Computed properties of Hf5S2Se4Te4 (P3m1)

Hf5S2Se4Te4 was derived from Pt5S2Se4Te4 (P3m1; itself made from PtSe2 by substitution) by replacing Pt by Hf.

Method
We optimised the atoms and lattice with plane-wave r2SCAN+D3(BJ) in VASP, keeping the symmetry. We then ran the hybrid HSE06+D3(BJ) (VASP) on the result. For comparison we relaxed it with rev-vdW-DF2 (VASP).

Computing times, on virtual CPUs of a shared AMD EPYC server
Method | k-points | One run
r2SCAN+D3(BJ) (VASP) | 10×10×2 | not given
r2SCAN+D3(BJ) (GPAW) | 10×10×2 | 23 min on 8 CPUs
rev-vdW-DF2 (VASP) | 10×10×2 | not given
r2SCAN-L (VASP) | 10×10×2 | not given
HSE06+D3(BJ) (VASP) | 10×10×2 | not given
One run is the wall time to compute the 15-atom cell from scratch, at fixed geometry with those k-points, plus any analysis of its bands, orbitals and charges, which differs between methods. HSE06+D3(BJ) (VASP) takes its exact exchange from every second k-point along each axis.

The cell's proportions changed by 31% as it relaxed. The formation energy's elemental references include the S8 molecule. HSE06+D3(BJ) tends to make a metal's bands too wide and its moments too large, so a GGA is often nearer to measurement. The density of states is a broadened average over interpolated bands, and can be 20% or more from the value at the Fermi level itself.

Structure
The crystal is trigonal (P3m1). Its primitive cell in POSCAR format:
Hf5S2Se4Te4
1.0
3.7933 0 0
-1.8967 3.2851 0
0 0 32
S Se Te Hf
2 4 4 5
Direct
0 0 0.3485
0.6667 0.3333 0.639
0 0 0.1568
0.6667 0.3333 0.0604
0.6667 0.3333 0.2526
0 0 0.5487
0.6667 0.3333 0.4469
0 0 0.7386
0 0 0.956
0.6667 0.3333 0.8525
0.3333 0.6667 0.0139
0.3333 0.6667 0.2047
0.3333 0.6667 0.3884
0.3333 0.6667 0.5974
0.3333 0.6667 0.7956

Properties
Property | Method and value
Formation energy (eV/atom) | r2SCAN+D3(BJ) gives −1.379, rev-vdW-DF2 gives −1.199
Volume per atom (Å³) | r2SCAN+D3(BJ) gives 26.58, rev-vdW-DF2 gives 26.20
Density of states within 0.4 eV of E_F (states/eV per atom) | r2SCAN+D3(BJ) gives 0.19, HSE06+D3(BJ) gives 0.14, rev-vdW-DF2 gives 0.25

It has no band gap in r2SCAN+D3(BJ), and the states at the Fermi level are mainly Hf d. It has none in HSE06+D3(BJ) either.